Crystal record: TaNbW3 (I4mm)

The starting structure is that of W (Im-3m), with 1/5 of the W replaced by Nb and 1/5 of the W replaced by Ta in one ordered arrangement.

How was it computed?
Structure relaxed by PBE in the program VASP. Relaxed separately: the machine-learned potential MACE-MPA-0.

Computing times, on virtual CPUs of a shared server
Method | k-points | One run
PBE (VASP) | 12×12×12 | 4 min on 1 CPU
MACE-MPA-0 | n/a | under 1 s on 1 CPU
One run is the wall time to compute the 5-atom cell from scratch, at fixed geometry with those k-points, plus any analysis of its bands, orbitals and charges, which differs between methods.

The density of states is a broadened average over interpolated bands, and can be 20% or more from the value at the Fermi level itself.

Where are the atoms?
data_TaNbW3
_symmetry_space_group_name_H-M 'I4mm'
_symmetry_Int_Tables_number 107
_cell_length_a 3.225
_cell_length_b 3.225
_cell_length_c 16.191
_cell_angle_alpha 90
_cell_angle_beta 90
_cell_angle_gamma 90
loop_
_atom_site_label
_atom_site_fract_x
_atom_site_fract_y
_atom_site_fract_z
Nb1 0 0 0.1997
Ta1 0 0 0.0002
W1 0 0 0.3971
W2 0 0 0.8026
W3 0 0 0.6003

What is known of its stability?
At 0 K, MACE-MPA-0 finds no imaginary vibration in a supercell of 80 atoms.

What does the calculation predict?
Property | PBE | MACE-MPA-0
Formation energy (eV/atom) | −0.085 | −0.085
Volume per atom (Å³) | 16.84 | 16.84
Bulk modulus (GPa) | n/a | 307
Density of states at E_F (states/eV per atom) | 0.51 | n/a

It has no band gap in PBE.